Crystal record: YPdCdGe2 (I-4m2)

This crystal was derived from YPdZnGe2 (I-4m2) by replacing Zn by Cd.

How was it computed?
Structure relaxed by r2SCAN in a DFT program. Relaxed separately: the hybrid HSE06, PBEsol and the machine-learned potential MACE-MPA-0.

Computing times, on virtual CPUs of a shared AMD EPYC server
Method | k-points | One run
r2SCAN | 10×10×10 | 80 s on 1 CPU
PBEsol | 10×10×10 | 47 s on 1 CPU
r2SCAN+SOC | 10×10×10 | 95 s on 2 CPUs
HSE06 | 8×8×8 | 58 s on 6 CPUs
MACE-MPA-0 | n/a | under 1 s on 1 CPU
One run is the wall time to compute the 5-atom cell from scratch, at fixed geometry with those k-points, plus any analysis of its bands, orbitals and charges, which differs between methods.

HSE06 tends to make a metal's bands too wide and its moments too large, so a GGA is often nearer to measurement. The density of states is a broadened average over interpolated bands, and can be 20% or more from the value at the Fermi level itself.

Where are the atoms?
The crystal is tetragonal (I-4m2). Its primitive cell in POSCAR format:
YPdCdGe2
1.0
0 -4.1633 0
-4.1633 0 0
2.0817 -2.0817 -5.6069
Cd Ge Y Pd
1 2 1 1
Direct
0.75 0.75 0.5
0.3928 0.6072 0.2143
0.6072 0.3928 0.7857
0 0 0
0.25 0.25 0.5

What does the calculation predict?
Property | r2SCAN | HSE06 | PBEsol | MACE-MPA-0
Formation energy (eV/atom) | −0.591 | −0.655 | −0.596 | −0.542
Volume per atom (Å³) | 19.44 | 19.44 | 18.94 | 19.78
Bulk modulus (GPa) | n/a | 98 | 103 | 90
Density of states at E_F (states/eV per atom) | 0.21 | 0.18 | 0.22 | n/a
Shear modulus (GPa) | n/a | 46 | 44 | 28
Debye temperature from elasticity (K) | n/a | 301 | 294 | 238
Highest phonon at Γ (cm⁻¹) | 281 | 288 | 284 | 250

It has no band gap in r2SCAN, and the states at the Fermi level are mainly Y d and Ge p. It has none in HSE06 either.

What is known of its stability?
At 0 K, r2SCAN finds no imaginary vibration at the zone centre.